Relaxed structures: Ba2TiPbO6

A uniaxial stress strained Ba2TiPbO6 along [100]. Positive strain is tensile. Indices refer to the conventional cell of the ordered crystal (Amm2). On the tetragonal axes of the simpler crystal in which Ti and Ba aren't told apart, [100] is of the type <001>. The atoms and the rest of the lattice relaxed, so that the only stress is the imposed one.

Ba2TiPbO6 (Amm2), -1.5% uniaxial strain along [100], relaxed in PBEsol:
{"group": "Amm2", "cell": {"a": 7.996, "b": 5.952, "c": 6.03}, "sites": [["Ba", "4c", 0.2595, 0, 0.0108], ["O", "4c", 0.2678, 0, 0.4695], ["O", "4d", 0, 0.2495, 0.7442], ["O", "4e", 0.5, 0.2344, 0.7305], ["Pb", "2a", 0, 0, 0.4962], ["Ti", "2b", 0.5, 0, 0.536]]}

Ba2TiPbO6 (Amm2), -3% uniaxial strain along [100], relaxed in PBEsol:
{"group": "Amm2", "cell": {"a": 7.874, "b": 5.987, "c": 6.075}, "sites": [["Ba", "4c", 0.2588, 0, 0.0126], ["O", "4c", 0.268, 0, 0.4642], ["O", "4d", 0, 0.2487, 0.7449], ["O", "4e", 0.5, 0.2325, 0.7312], ["Pb", "2a", 0, 0, 0.4973], ["Ti", "2b", 0.5, 0, 0.5392]]}

Ba2TiPbO6 (Amm2), -4.5% uniaxial strain along [100], relaxed in PBEsol:
{"group": "Amm2", "cell": {"a": 7.753, "b": 6.026, "c": 6.125}, "sites": [["Ba", "4c", 0.258, 0, 0.0145], ["O", "4c", 0.2684, 0, 0.4583], ["O", "4d", 0, 0.2479, 0.7458], ["O", "4e", 0.5, 0.2303, 0.7319], ["Pb", "2a", 0, 0, 0.4989], ["Ti", "2b", 0.5, 0, 0.5426]]}

Ba2TiPbO6 (Amm2), -4.5% uniaxial strain along [100], other dimensions held, relaxed in PBEsol:
{"group": "Amm2", "cell": {"a": 7.753, "b": 5.921, "c": 5.99}, "sites": [["Ba", "4c", 0.2586, 0, 0.0095], ["O", "4c", 0.2676, 0, 0.4626], ["O", "4d", 0, 0.2469, 0.7473], ["O", "4e", 0.5, 0.234, 0.7344], ["Pb", "2a", 0, 0, 0.4976], ["Ti", "2b", 0.5, 0, 0.5372]]}
